Trigonal B2Sb4N3P3 from first principles

This crystal was derived from Ga2Al4N3P3 (P3m1; itself made from AlN by substitution) by replacing Al by Sb, then replacing Ga by B.

How was it computed?
Our DFT code relaxed the cell in rVV10, with our DFT code's soft PAW datasets, plane waves to 420 eV, Gaussian smearing of 0.1 eV. That geometry also served for the hybrid HSE06 (our DFT code) and TASK (VASP).

Computing times, on virtual CPUs of a shared AMD EPYC server
Method | k-points | One run
rVV10 (our DFT code) | 11×11×2 | 49 s on 1 CPU
r2SCAN+rVV10 (VASP) | 11×11×2 | not given
TASK (VASP) | 11×11×2 | not given
HSE06 (our DFT code) | 10×10×2 | 99 s on 6 CPUs
One run is the wall time to compute the 12-atom cell from scratch, at fixed geometry with those k-points, plus any analysis of its bands, orbitals and charges, which differs between methods.

A machine-learned potential finds that this structure, once disturbed, distorts and gains at least 286 meV per atom. The formation energy's elemental references include orthorhombic P. HSE06 tends to make a metal's bands too wide and its moments too large, so a GGA is often nearer to measurement. TASK is a meta-GGA for band gaps, whose exchange depends strongly on the kinetic energy density, with LDA correlation. The density of states is a broadened average over interpolated bands, and can be 20% or more from the value at the Fermi level itself. The geometry comes from the rVV10 functional, which tends to make lattice constants too large, by up to about 3%.

Where are the atoms?
The crystal is trigonal (P3m1). Its primitive cell in extended XYZ format, in Å:
12
Lattice="3.4705 0 0 -1.7352 3.0055 0 0 0 20.9067" pbc="T T T"
N 1.735 1.002 8.519
N 1.735 1.002 13.225
N 0 2.004 10.73
Sb 1.735 1.002 3.994
Sb 0 2.004 7.512
Sb 1.735 1.002 11.042
Sb 0 2.004 19.913
P 0 2.004 2.446
P 1.735 1.002 18.281
P 0 2.004 15.671
B 0 2.004 13.709
B 1.735 1.002 16.287

What does the calculation predict?
Property | Method and value
Formation energy (eV/atom) | rVV10 gives 0.564
Volume per atom (Å³) | rVV10 gives 18.17
Density of states within 0.4 eV of E_F (states/eV per atom) | rVV10 gives 0.32, HSE06 gives 0.23, TASK gives 0.26

It has no band gap in rVV10. It has none in HSE06 either.

What is known of its stability?
In rVV10 it is unstable against its elements.